Magnetic moments of GeFe4O7 (P3)

The starting structure is that of Mn4SiO7 (P63), with Mn replaced by Fe, and Si replaced by Ge.

Method
VASP relaxed the atoms and the lattice in PBE+U, with PBE PAW potentials (O, Fe_pv, Ge_d), a 520 eV cutoff, Gaussian smearing of 0.05 eV, U = 5.3 eV on Fe d and 3×3×5 k-points along the computed cell's own vectors. r2SCAN was run once at that geometry, with no U, from the same starting spins. The spins are collinear and spin–orbit coupling is left out, so no moment has an orbital part. An atom's moment is the part within a sphere round it, so the atoms' moments needn't add up to the cell's. In a test, such moments on V to Ni lay typically 0.2 to 0.4 μB from measured ordered moments. In a test, a search of spin orders like the one below ended with antiparallel spins for three in four known antiferromagnets, and with parallel ones for seven in eight ferromagnets.

Computing times, on virtual CPUs of a shared server
Method | k-points | Work | Runs | Total CPU time
PBE+U (VASP) | 3×3×5 | 1 cell of 24 atoms, relaxed | 15 | 20 h
r2SCAN (VASP) | 3×3×5 | 1 cell of 24 atoms, fixed geometry | 1 | 94 min
A total includes any relaxation, mostly from another method's geometry, and further runs for band edges, spin states, other properties or references, whose cells and meshes can differ.

A machine-learned potential finds that the relaxed structure, once disturbed, distorts and gains about 11 meV per atom or more. The PBE+U formation energy is against the pure elements, each relaxed by the same method but with no U on Fe. It includes the fitted corrections of Wang et al. (2021) that the Materials Project uses: −0.687 eV for each O and −2.256 eV for each Fe. In a test on known compounds, such values lay typically 0.05 eV per atom from measured enthalpies, and over 0.18 in one case of ten. It doesn't show whether the crystal is stable against other compounds.

Structure
The crystal is trigonal, P3 (No. 143), with a = 7.935 Å, c = 4.969 Å. These and the sites are of the conventional cell, and the computed one has 24 atoms.

Element | Site | Position | Spin moment in PBE+U (μB) | Spin moment in r2SCAN (μB)
O | 1c | 2/3, 1/3, 0.1929 | −0.04 | −0.08
O | 1b | 1/3, 2/3, 0.6990 | 0.10 | 0.11
O | 3d | 0.0730, 0.2382, 0.7430 | 0.08 | 0.13
O | 3d | 0.2264, 0.1878, 0.2340 | 0.08 | 0.11
O | 3d | 0.1162, 0.4964, 0.2326 | 0.07 | 0.04
O | 3d | 0.6272, 0.1146, 0.7074 | 0.05 | 0.02
Fe | 1a | 0, 0, 0.4902 | 3.69 | 3.75
Fe | 3d | 0.4007, 0.1160, 0.9945 | −3.73 | −3.69
Fe | 1a | 0, 0, 0.9901 | −4.15 | −3.68
Fe | 3d | 0.2813, 0.3924, 0.4929 | 4.23 | 3.97
Ge | 1b | 1/3, 2/3, 0.0546 | 0.00 | 0.00
Ge | 1c | 2/3, 1/3, 0.5440 | 0.01 | 0.01

Results
Property | Method and value
Net spin moment of the 24-atom cell | PBE+U gives 2.00 μB, r2SCAN gives 2.00 μB
Formation energy | PBE+U gives −1.690 eV/atom
Volume | PBE+U gives 11.29 Å³ per atom

In PBE+U the state given has antiparallel spins that don't cancel, and a gap at the computed k-points. Its spins started with sizes of 5 μB on Fe. The crystal was first relaxed from a start with parallel spins, and two other patterns of signs were then tried at that geometry. The lower lay 42 meV per atom of Fe below the first state, so it was relaxed in its turn and is the one given. The first had parallel spins, with a net moment of 36.00 μB for this cell. An order that wasn't tried may lie lower. The relaxation kept the symmetry of the atoms and their starting spins. Any distortions of under 0.02 Å were then averaged out. The crystal started in the space group P63 and ended in P3. That change may belong to this one state at 0 K, and need not be seen in a sample.